Relaxed structures: LuPd

In LuPd, a fraction x of the Lu atoms was replaced by Hf. Every composition used one cell of 8 atoms with 4 of these sites, and the atoms and the lattice relaxed.

LuPd (P21/m), relaxed in r2SCAN (our DFT code):
{"group": "P2_1/m", "cell": {"a": 3.609, "b": 4.49, "c": 5.442, "beta": 109.35}, "sites": [["Lu", "2e", 0.1378, 0.25, 0.2755], ["Pd", "2e", 0.4133, 0.25, 0.8265]]}

LuPd (P21/m), relaxed in PBEsol (our DFT code):
{"group": "P2_1/m", "cell": {"a": 3.556, "b": 4.47, "c": 5.403, "beta": 109.2}, "sites": [["Lu", "2e", 0.1385, 0.25, 0.277], ["Pd", "2e", 0.4139, 0.25, 0.8278]]}

LuPd (P21/m), relaxed in SOGGA (VASP):
{"group": "P2_1/m", "cell": {"a": 3.531, "b": 4.478, "c": 5.396, "beta": 109.08}, "sites": [["Lu", "2e", 0.1389, 0.25, 0.2777], ["Pd", "2e", 0.4148, 0.25, 0.8294]]}

LuPd (P21/m), relaxed in HSE06 (our DFT code):
{"group": "P2_1/m", "cell": {"a": 3.632, "b": 4.543, "c": 5.473, "beta": 109.36}, "sites": [["Lu", "2e", 0.1372, 0.75, 0.2743], ["Pd", "2e", 0.414, 0.75, 0.8277]]}

Lu3HfPd4 (Cm), relaxed in PBEsol (our DFT code):
{"group": "Cm", "cell": {"a": 6.959, "b": 8.932, "c": 5.349, "beta": 109.03}, "sites": [["Hf", "2a", 0.1939, 0.5, 0.2764], ["Lu", "2a", 0.196, 0, 0.2784], ["Lu", "4b", 0.0544, 0.243, 0.7195], ["Pd", "2a", 0.3141, 0.5, 0.8172], ["Pd", "2a", 0.3507, 0, 0.8385], ["Pd", "4b", 0.4182, 0.2529, 0.1753]]}

Lu3HfPd4 (Cm), relaxed in HSE06 (our DFT code):
{"group": "Cm", "cell": {"a": 7.065, "b": 9.144, "c": 5.374, "beta": 109.24}, "sites": [["Hf", "2a", 0.1935, 0.5, 0.2709], ["Lu", "2a", 0.1939, 0, 0.2761], ["Lu", "4b", 0.0554, 0.246, 0.7228], ["Pd", "2a", 0.3177, 0.5, 0.8149], ["Pd", "2a", 0.348, 0, 0.8408], ["Pd", "4b", 0.418, 0.2528, 0.1759]]}

LuHfPd2 (Pm), relaxed in r2SCAN (our DFT code):
{"group": "Pm", "cell": {"a": 3.403, "b": 4.488, "c": 5.372, "beta": 108.45}, "sites": [["Hf", "1a", 0.1388, 0, 0.2778], ["Lu", "1b", 0.8584, 0.5, 0.7165], ["Pd", "1a", 0.413, 0, 0.8259], ["Pd", "1b", 0.5898, 0.5, 0.1798]]}

LuHfPd2 (Pm), relaxed in PBEsol (our DFT code):
{"group": "Pm", "cell": {"a": 3.361, "b": 4.46, "c": 5.343, "beta": 108.33}, "sites": [["Hf", "1a", 0.1399, 0, 0.2798], ["Lu", "1b", 0.8572, 0.5, 0.7142], ["Pd", "1a", 0.4138, 0, 0.8277], ["Pd", "1b", 0.5891, 0.5, 0.1782]]}

LuHfPd2 (started in Pm), relaxed in SOGGA (VASP):
{"group": "Amm2", "cell": {"a": 4.459, "b": 3.334, "c": 10.128}, "sites": [["Hf", "2b", 0.5, 0, 0.1399], ["Lu", "2a", 0, 0, 0.8565], ["Pd", "2a", 0, 0, 0.5886], ["Pd", "2b", 0.5, 0, 0.4148]]}

LuHfPd2 (Pm), relaxed in HSE06 (our DFT code):
{"group": "Pm", "cell": {"a": 3.423, "b": 4.562, "c": 5.337, "beta": 108.64}, "sites": [["Hf", "1a", 0.1372, 0, 0.2751], ["Lu", "1b", 0.8596, 0.5, 0.7184], ["Pd", "1a", 0.4142, 0, 0.8277], ["Pd", "1b", 0.589, 0.5, 0.1788]]}

LuHf3Pd4 (Cm), relaxed in PBEsol (our DFT code):
{"group": "Cm", "cell": {"a": 6.698, "b": 8.732, "c": 5.353, "beta": 108.51}, "sites": [["Hf", "2a", 0.3047, 0, 0.711], ["Hf", "4b", 0.4467, 0.2636, 0.2827], ["Lu", "2a", 0.3004, 0.5, 0.716], ["Pd", "2a", 0.1438, 0.5, 0.1713], ["Pd", "2a", 0.1946, 0, 0.1843], ["Pd", "4b", 0.0815, 0.2472, 0.8259]]}

LuHf3Pd4 (Cm), relaxed in HSE06 (our DFT code):
{"group": "Cm", "cell": {"a": 6.726, "b": 8.899, "c": 5.385, "beta": 108.37}, "sites": [["Hf", "2a", 0.3052, 0, 0.7151], ["Hf", "4b", 0.4457, 0.2598, 0.2799], ["Lu", "2a", 0.3024, 0.5, 0.7171], ["Pd", "2a", 0.1482, 0.5, 0.17], ["Pd", "2a", 0.1888, 0, 0.1848], ["Pd", "4b", 0.082, 0.2477, 0.8266]]}

HfPd (P21/m), relaxed in PBEsol (our DFT code):
{"group": "P2_1/m", "cell": {"a": 3.265, "b": 4.341, "c": 5.352, "beta": 107.41}, "sites": [["Hf", "2e", 0.1413, 0.75, 0.2859], ["Pd", "2e", 0.4125, 0.75, 0.8234]]}

HfPd (P21/m), relaxed in SOGGA (VASP):
{"group": "P2_1/m", "cell": {"a": 3.227, "b": 4.343, "c": 5.336, "beta": 107.46}, "sites": [["Hf", "2e", 0.1427, 0.75, 0.2868], ["Pd", "2e", 0.4126, 0.75, 0.8245]]}
